Relaxed structures from a DFT study of Sb on Y's site in YOF (R-3m)

They can include metastable forms and reference structures, such as a clean host or a free molecule. Learned potentials proposed many of the starting structures, and made any amorphous part.

A periodic cell (F22O22SbY21, charge +1, net moment 1 μB), relaxed in DD-RSH-CAM:
66
Lattice="7.5924 -6.5752 0 -7.5924 -2.1917 6.2998 -1.8981 -7.6711 -6.2998" pbc="T T T"
F -0.018 -8.778 -5.617
Y 3.756 -13.134 -4.674
Y -1.885 -9.928 -4.656
Y 1.909 -9.86 -4.549
O 1.962 -14.208 -3.964
O 3.792 -11.039 -3.981
O -1.893 -7.665 -4.043
O 1.874 -7.646 -3.988
O -0.012 -10.942 -3.949
O 0.035 -13.159 -2.271
O -5.712 -9.878 -2.338
O 1.956 -9.868 -2.321
O 5.7 -9.85 -2.335
O -1.877 -9.659 -2.314
O -3.597 -6.692 -2.298
O -0.164 -6.705 -2.309
Sb -1.882 -7.684 -2.071
Y 5.701 -7.664 -1.776
Y -3.843 -10.971 -1.723
Y 0.082 -10.96 -1.707
Y 3.855 -10.94 -1.721
Y -5.68 -7.72 -1.723
Y 1.938 -7.714 -1.72
Y -0.024 -4.37 -1.725
F 2.003 -12.079 -0.785
F -1.902 -11.957 -0.79
F 1.824 -5.529 -0.798
F -5.693 -12.033 -0.699
F -7.555 -8.781 -0.696
F 3.81 -8.79 -0.704
F -0.015 -2.215 -0.702
F -3.962 -8.9 -0.61
F 0.208 -8.887 -0.594
F -1.878 -5.281 -0.615
F -1.878 -14.227 0.641
F 0.021 -11.095 0.688
F 5.712 -7.674 0.676
F -5.727 -7.627 0.686
F 1.988 -7.609 0.725
F -3.816 -4.363 0.738
F 0.081 -4.366 0.706
F 3.744 -4.387 0.67
F -3.792 -11.045 0.752
F -1.895 -7.659 0.874
Y -7.529 -8.748 1.634
Y -1.889 -12.071 1.738
Y -3.761 -8.764 1.731
Y 3.801 -8.772 1.739
Y -0.007 -8.743 1.728
Y -1.905 -5.503 1.742
Y -5.698 -5.475 1.762
Y 1.915 -5.479 1.781
O -1.872 -9.892 2.28
O 1.882 -9.854 2.285
O -7.587 -6.648 2.345
O -3.827 -6.574 2.311
O 0.032 -6.547 2.31
O -1.842 -3.277 2.325
O -3.78 -8.783 4.001
O -0.008 -8.746 4.012
O -5.718 -5.465 4.005
O -1.918 -5.488 4.008
Y -3.821 -6.579 4.536
Y -0.001 -6.552 4.535
Y -5.708 -3.285 4.524
F -1.915 -7.66 5.62

A periodic cell (F22O22SbY21), relaxed in DD-RSH-CAM:
66
Lattice="7.5924 -6.5752 0 -7.5924 -2.1917 6.2998 -1.8981 -7.6711 -6.2998" pbc="T T T"
F -0.031 -8.758 -5.61
Y 3.762 -13.134 -4.617
Y -1.884 -9.931 -4.609
Y 1.918 -9.861 -4.565
O 0.023 -10.955 -3.996
O 3.804 -10.993 -4.016
O -1.886 -7.678 -3.97
O 1.907 -7.669 -4.019
O -1.883 -9.824 -2.355
O -3.726 -6.615 -2.351
O -0.032 -6.62 -2.355
O 0.032 -13.152 -2.286
O -5.707 -9.879 -2.338
O 1.95 -9.867 -2.33
O 5.697 -9.859 -2.329
Sb -1.883 -7.684 -1.988
Y 5.702 -7.674 -1.765
Y -3.81 -10.961 -1.749
Y 0.051 -10.957 -1.739
Y 3.833 -10.964 -1.745
Y -5.672 -7.694 -1.748
Y 1.917 -7.693 -1.745
Y -0.013 -4.387 -1.745
F 1.951 -12.063 -0.736
F -5.702 -12.039 -0.697
F -1.89 -12.036 -0.736
F -7.56 -8.775 -0.706
F 3.819 -8.775 -0.699
F 1.874 -5.499 -0.735
F -0.013 -2.21 -0.702
F -3.975 -8.888 -0.619
F 0.207 -8.886 -0.617
F -1.881 -5.273 -0.612
F -1.878 -14.28 0.674
F -3.775 -11.023 0.71
F 0.005 -11.037 0.693
F 5.732 -7.661 0.694
F -5.725 -7.632 0.699
F 1.955 -7.631 0.708
F -3.836 -4.369 0.717
F 0.067 -4.371 0.713
F 3.788 -4.389 0.672
F -1.893 -7.666 0.976
Y -1.887 -12.067 1.731
Y -3.764 -8.762 1.733
Y -0.008 -8.753 1.731
Y 3.796 -8.777 1.73
Y -7.529 -8.744 1.687
Y -5.703 -5.467 1.749
Y -1.906 -5.502 1.741
Y 1.918 -5.484 1.757
O -1.883 -9.903 2.297
O 1.884 -9.854 2.292
O -7.59 -6.601 2.31
O -3.836 -6.561 2.313
O 3.826 -6.569 2.297
O 0.042 -6.548 2.314
O -1.881 -3.292 2.288
O -3.784 -8.776 3.998
O -0.004 -8.755 4.007
O -5.713 -5.469 4.007
O -1.907 -5.485 4.005
Y -3.813 -6.577 4.54
Y 0.009 -6.562 4.542
Y -5.703 -3.286 4.535
F -1.905 -7.667 5.608
